Relaxed structures: Cd5S3Se2

One point defect at a time was put into Cd5S3Se2: S vacancy (site 1 of 2); S vacancy (site 2 of 2); Se vacancy. The perfect cell has 30 atoms. Its lattice was held, and the atoms relaxed.

A neutral S vacancy (site 1 of 2) in Cd5S3Se2 (Immm), 30-atom cell, relaxed in r2SCAN:
{"group": "C2/m", "cell": {"a": 6.797, "b": 19.623, "c": 9.604, "beta": 90.13}, "sites": [["Cd", "2d", 0, 0.5, 0.5], ["Cd", "4h", 0, 0.0975, 0.5], ["Cd", "4h", 0, 0.3073, 0.5], ["Cd", "4i", 0.1469, 0, 0.1759], ["Cd", "8j", 0.1676, 0.1941, 0.1674], ["Cd", "8j", 0.1719, 0.3996, 0.1744], ["S", "4g", 0, 0.0942, 0], ["S", "4i", 0.1769, 0, 0.6688], ["S", "8j", 0.1663, 0.4054, 0.6711], ["Se", "4g", 0, 0.3058, 0], ["Se", "8j", 0.164, 0.2007, 0.6648]]}

A neutral S vacancy (site 1 of 2) in Cd5S3Se2 (Immm), 30-atom cell, relaxed in PBEsol:
{"group": "C2/m", "cell": {"a": 6.727, "b": 19.439, "c": 9.497, "beta": 90.27}, "sites": [["Cd", "2a", 0, 0, 0], ["Cd", "4g", 0, 0.1918, 0], ["Cd", "4g", 0, 0.4027, 0], ["Cd", "4i", 0.1465, 0.5, 0.6761], ["Cd", "8j", 0.1672, 0.3059, 0.6675], ["Cd", "8j", 0.1728, 0.1008, 0.675], ["S", "4h", 0, 0.4058, 0.5], ["S", "4i", 0.1777, 0.5, 0.169], ["S", "8j", 0.166, 0.0944, 0.1716], ["Se", "4h", 0, 0.1941, 0.5], ["Se", "8j", 0.1635, 0.2988, 0.1641]]}

A neutral S vacancy (site 2 of 2) in Cd5S3Se2 (Immm), 30-atom cell, relaxed in r2SCAN:
29
Lattice="3.9177 5.5539 0 7.8354 -5.5539 0 -1.9589 -2.777 -9.8114" pbc="T T T"
S 5.877 -5.554 -9.759
S 1.921 0.038 -9.775
S 5.914 -0.038 -9.775
Cd 3.92 -5.374 -7.927
S -0.055 -2.825 -7.929
S 3.973 -2.729 -7.929
Cd -0.002 -0.18 -7.927
Cd 3.918 0 -7.925
Se 5.877 -5.554 -5.961
Cd 1.959 -2.777 -5.965
Se 1.928 0.029 -5.954
Se 5.907 -0.029 -5.954
Cd 5.772 -2.773 -5.874
Cd 2.063 2.773 -5.874
Se 3.889 -2.788 -3.875
Se 7.835 -2.777 -3.941
Cd 3.918 0 -3.866
Se 3.947 2.788 -3.875
Cd 0.017 0.008 -3.837
Cd 7.819 -0.008 -3.837
Cd 5.873 -2.786 -1.882
Cd 9.798 -2.768 -1.882
S 1.997 0 -1.934
S 5.838 0 -1.934
S 9.794 0 -1.788
Cd 5.877 2.777 -1.845
Cd 0.099 -0.012 -0.106
Cd 7.736 0.012 -0.106
Cd 3.918 0 -0.019

A neutral S vacancy (site 2 of 2) in Cd5S3Se2 (Immm), 30-atom cell, relaxed in PBEsol:
29
Lattice="3.8707 5.5016 0 7.7414 -5.5016 0 -1.9354 -2.7508 -9.7194" pbc="T T T"
S 5.806 -5.502 -9.673
S 1.896 0.043 -9.68
S 5.845 -0.043 -9.68
Cd 3.873 -5.329 -7.855
S -0.059 -2.799 -7.856
S 3.93 -2.703 -7.856
Cd -0.002 -0.173 -7.855
Cd 3.871 0 -7.852
Se 5.806 -5.502 -5.9
Cd 1.935 -2.751 -5.916
Se 1.904 0.03 -5.896
Se 5.838 -0.03 -5.896
Cd 5.691 -2.748 -5.819
Cd 2.05 2.748 -5.819
Se 7.741 -2.751 -3.923
Se 3.834 -2.761 -3.836
Cd 0.016 0.007 -3.794
Cd 3.871 0 -3.833
Cd 7.726 -0.007 -3.794
Se 3.907 2.761 -3.836
Cd 5.802 -2.755 -1.868
S 1.978 0 -1.916
S 5.763 0 -1.916
Cd 1.939 2.755 -1.868
S 9.677 0 -1.77
Cd 5.806 2.751 -1.814
Cd 0.097 -0.01 -0.107
Cd 7.645 0.01 -0.107
Cd 3.871 0 -0.017

A neutral Se vacancy in Cd5S3Se2 (Immm), 30-atom cell, relaxed in r2SCAN:
29
Lattice="3.9177 5.5539 0 7.8354 -5.5539 0 -1.9589 -2.777 -9.8114" pbc="T T T"
Cd -1.949 -2.78 -9.802
Cd 1.959 -2.777 -9.775
Cd 5.866 -2.774 -9.802
S 5.877 -5.554 -9.732
Cd 3.846 -5.548 -8.012
Cd 0.072 -0.006 -8.012
S 3.961 -2.822 -7.87
S 7.835 -2.777 -7.857
S -0.044 -2.732 -7.87
Cd 3.918 0 -7.917
Cd 1.959 -2.777 -5.992
Cd 5.876 -2.699 -5.996
Cd 1.959 2.699 -5.996
Se 1.875 -0.031 -5.914
Se 5.96 0.031 -5.914
Se 3.96 -2.818 -3.964
Se 7.835 -2.777 -3.97
Se 3.876 2.818 -3.964
Cd 3.918 0 -3.814
Cd 0.088 0.003 -3.714
Cd 7.747 -0.003 -3.714
Cd 5.862 -2.78 -1.902
S 1.99 0.005 -1.875
S 5.845 -0.005 -1.875
S 9.794 0 -1.944
Cd 1.974 2.78 -1.902
Cd 5.877 2.777 -1.931
S 3.952 2.775 -0.027
S 7.801 2.779 -0.027

A neutral Se vacancy in Cd5S3Se2 (Immm), 30-atom cell, relaxed in PBEsol:
29
Lattice="3.8707 5.5016 0 7.7414 -5.5016 0 -1.9354 -2.7508 -9.7194" pbc="T T T"
Cd -1.924 -2.756 -9.713
Cd 1.935 -2.751 -9.675
Cd 5.795 -2.745 -9.713
S 5.806 -5.502 -9.64
Cd 3.796 -5.499 -7.943
Cd 0.075 -0.003 -7.943
S 3.915 -2.804 -7.795
S 7.741 -2.751 -7.786
S -0.044 -2.697 -7.795
Cd 3.871 0 -7.84
Cd 1.935 -2.751 -5.941
Cd 5.805 -2.675 -5.945
Se 1.851 -0.028 -5.853
Se 5.891 0.028 -5.853
Cd 1.937 2.675 -5.945
Se 3.913 -2.795 -3.933
Se 7.741 -2.751 -3.937
Se 3.828 2.795 -3.933
Cd 3.871 0 -3.776
Cd 0.092 0.005 -3.67
Cd 7.649 -0.005 -3.67
Cd 5.79 -2.75 -1.882
S 1.974 0.004 -1.852
S 5.767 -0.004 -1.852
S 9.677 0 -1.93
Cd 1.951 2.75 -1.882
Cd 5.806 2.751 -1.919
S 3.912 2.749 -0.027
S 7.7 2.753 -0.027
